Relaxed structures: TaNb2MoS8

One point defect at a time was put into TaNb2MoS8: Ta-on-Nb antisite (site 1 of 2); Ta-on-Nb antisite (site 2 of 2); Ta interstitial. The perfect cell has 24 atoms. Its lattice was held, and the atoms relaxed.

TaNb2MoS8 (Cm), relaxed in r2SCAN+D3(BJ):
{"group": "Cm", "cell": {"a": 25.076, "b": 3.291, "c": 5.72, "beta": 103.15}, "sites": [["Mo", "2a", 0.375, 0, 0.0391], ["Nb", "2a", 0.125, 0.5, 0.9503], ["Nb", "2a", 0.375, 0.5, 0.5467], ["S", "2a", 0.0601, 0, 0.7262], ["S", "2a", 0.0619, 0.5, 0.2278], ["S", "2a", 0.1879, 0.5, 0.3534], ["S", "2a", 0.1898, 0, 0.8559], ["S", "2a", 0.3117, 0, 0.6505], ["S", "2a", 0.313, 0.5, 0.1416], ["S", "2a", 0.437, 0.5, 0.2651], ["S", "2a", 0.4383, 0, 0.7771], ["Ta", "2a", 0.1249, 0, 0.4665]]}

TaNb2MoS8 (Cm), relaxed in rVV10:
{"group": "Cm", "cell": {"a": 25.251, "b": 3.333, "c": 5.791, "beta": 103.23}, "sites": [["Mo", "2a", 0.375, 0, 0.04], ["Nb", "2a", 0.125, 0.5, 0.9515], ["Nb", "2a", 0.375, 0.5, 0.5465], ["S", "2a", 0.0598, 0, 0.7251], ["S", "2a", 0.0612, 0.5, 0.2271], ["S", "2a", 0.1886, 0.5, 0.3541], ["S", "2a", 0.1901, 0, 0.8555], ["S", "2a", 0.3113, 0, 0.6502], ["S", "2a", 0.3124, 0.5, 0.1419], ["S", "2a", 0.4376, 0.5, 0.2665], ["S", "2a", 0.4388, 0, 0.7778], ["Ta", "2a", 0.1249, 0, 0.4638]]}

A neutral Ta-on-Nb antisite (site 1 of 2) in TaNb2MoS8 (Cm), 24-atom cell, relaxed in r2SCAN+D3(BJ):
24
Lattice="0 6.5829 0 1.156 3.2915 -5.602 -12.5335 1.6457 0.3267" pbc="T T T"
Nb -2.025 4.937 -5.281
Ta -2.038 8.229 -5.215
S -3.758 6.576 -4.671
S -3.759 9.881 -4.671
S -10.089 6.583 -4.068
S -10.091 9.874 -4.069
S -0.675 3.298 -4.033
S -0.675 6.576 -4.033
S -7.063 3.292 -3.442
S -7.066 6.583 -3.443
Nb -8.771 4.935 -2.819
Nb -8.77 8.231 -2.82
Ta -2.594 3.235 -2.517
Ta -2.594 6.639 -2.516
S -4.274 4.937 -1.85
S -4.335 8.228 -1.856
S -1.257 1.646 -1.221
S -10.649 4.939 -1.202
S -1.314 4.937 -1.24
S -10.648 8.227 -1.201
S -7.686 1.645 -0.591
S -7.685 4.938 -0.592
Mo -9.357 3.292 0.023
Mo -9.357 6.582 0.025

A neutral Ta-on-Nb antisite (site 1 of 2) in TaNb2MoS8 (Cm), 24-atom cell, relaxed in rVV10:
24
Lattice="0 6.6668 0 1.1704 3.3334 -5.6713 -12.6206 1.6667 0.345" pbc="T T T"
Nb -2.035 5 -5.343
Ta -2.042 8.334 -5.303
S -3.79 6.666 -4.723
S -3.791 10.001 -4.723
S -0.668 3.334 -4.077
S -10.165 6.667 -4.106
S -0.669 6.666 -4.077
S -10.166 10 -4.107
S -7.095 3.333 -3.471
S -7.096 6.666 -3.471
Nb -8.827 4.999 -2.838
Nb -8.827 8.334 -2.838
Ta -2.614 3.299 -2.533
Ta -2.614 6.702 -2.532
S -4.335 5 -1.876
S -4.373 8.334 -1.883
S -1.255 1.667 -1.241
S -10.734 5.001 -1.208
S -1.292 5 -1.249
S -10.733 8.332 -1.208
S -7.72 1.666 -0.587
S -7.72 5 -0.587
Mo -9.419 3.334 0.034
Mo -9.419 6.666 0.035

A neutral Ta-on-Nb antisite (site 2 of 2) in TaNb2MoS8 (Cm), 24-atom cell, relaxed in r2SCAN+D3(BJ):
24
Lattice="0 6.5829 0 1.156 3.2915 -5.602 -12.5335 1.6457 0.3267" pbc="T T T"
Nb -2.035 4.938 -5.243
Nb -2.035 8.229 -5.243
S -3.77 6.584 -4.672
S -3.77 9.874 -4.672
S -10.087 6.577 -4.06
S -10.087 9.881 -4.06
S -0.67 3.292 -4.031
S -0.669 6.583 -4.031
S -7.066 3.297 -3.434
S -7.066 6.577 -3.434
Ta -8.768 4.937 -2.816
Nb -8.77 8.229 -2.81
Ta -2.594 3.291 -2.534
Ta -2.593 6.583 -2.534
S -4.302 4.937 -1.858
S -4.302 8.228 -1.859
S -1.291 1.646 -1.237
S -10.641 4.937 -1.206
S -1.29 4.937 -1.237
S -10.651 8.229 -1.198
S -7.679 1.646 -0.586
S -7.685 4.937 -0.597
Mo -9.354 3.285 0.025
Mo -9.354 6.589 0.025

A neutral Ta-on-Nb antisite (site 2 of 2) in TaNb2MoS8 (Cm), 24-atom cell, relaxed in rVV10:
24
Lattice="0 6.6668 0 1.1704 3.3334 -5.6713 -12.6206 1.6667 0.345" pbc="T T T"
Nb -2.04 5.001 -5.316
Nb -2.04 8.334 -5.316
S -3.797 6.667 -4.723
S -3.797 10 -4.723
S -0.663 3.334 -4.074
S -10.166 6.661 -4.1
S -0.662 6.667 -4.074
S -10.166 10.005 -4.1
S -7.099 3.338 -3.465
S -7.099 6.661 -3.465
Ta -8.828 5 -2.837
Nb -8.829 8.333 -2.83
Ta -2.611 3.334 -2.545
Ta -2.611 6.667 -2.545
S -4.348 5.001 -1.883
S -4.348 8.334 -1.883
S -1.277 1.667 -1.25
S -10.73 5 -1.214
S -1.277 5 -1.25
S -10.739 8.333 -1.207
S -7.716 1.666 -0.584
S -7.721 5 -0.594
Mo -9.419 3.326 0.032
Mo -9.419 6.673 0.032

A neutral Ta interstitial in TaNb2MoS8 (Cm), 24-atom cell, relaxed in r2SCAN+D3(BJ) (doubtful: the cells may differ in a second way, such as a distortion that only some of them made, so their differences needn't come from the stated change):
25
Lattice="0 6.5829 0 1.156 3.2915 -5.602 -12.5335 1.6457 0.3267" pbc="T T T"
S -6.519 4.938 -5.25
S -6.539 8.228 -5.258
S -0.4 3.291 -4.971
S -0.391 6.583 -4.98
Mo -8.227 6.556 -4.679
Mo -8.225 9.901 -4.68
Ta -2.389 3.291 -3.458
Ta -2.33 6.583 -3.494
S -10.109 6.587 -3.13
S -10.108 9.871 -3.13
S -4.044 4.951 -2.825
S -4.043 8.214 -2.825
S -7.073 3.29 -2.511
Nb -11.834 4.937 -2.487
S -7.075 6.584 -2.512
S -0.974 1.646 -2.202
S -0.975 4.936 -2.202
Ta -8.743 4.938 -1.853
Nb -8.792 8.228 -1.816
Nb -2.915 1.684 -0.618
Nb -2.916 4.898 -0.618
S -10.68 4.938 -0.288
S -10.705 8.228 -0.287
S -4.659 3.291 -0.023
S -4.635 6.583 -0.027

A neutral Ta interstitial in TaNb2MoS8 (Cm), 24-atom cell, relaxed in rVV10 (doubtful: the cells may differ in a second way, such as a distortion that only some of them made, so their differences needn't come from the stated change):
25
Lattice="0 6.6668 0 1.1704 3.3334 -5.6713 -12.6206 1.6667 0.345" pbc="T T T"
S -6.528 5 -5.302
S -6.55 8.333 -5.309
S -0.399 3.333 -5.039
S -0.388 6.667 -5.04
Mo -8.262 6.637 -4.724
Mo -8.26 10.03 -4.724
Ta -2.417 3.333 -3.504
Ta -2.358 6.667 -3.539
S -10.174 6.676 -3.154
S -10.172 9.991 -3.154
S -4.096 5.014 -2.859
S -4.095 8.32 -2.859
S -7.092 3.332 -2.526
Nb -11.91 5 -2.507
S -7.095 6.668 -2.527
S -0.983 1.666 -2.224
S -0.984 5.001 -2.225
Ta -8.785 5.001 -1.862
Nb -8.835 8.333 -1.823
Nb -2.951 1.706 -0.623
Nb -2.951 4.96 -0.623
S -10.752 5 -0.276
S -10.778 8.333 -0.28
S -4.72 3.333 -0.025
S -4.695 6.667 -0.029
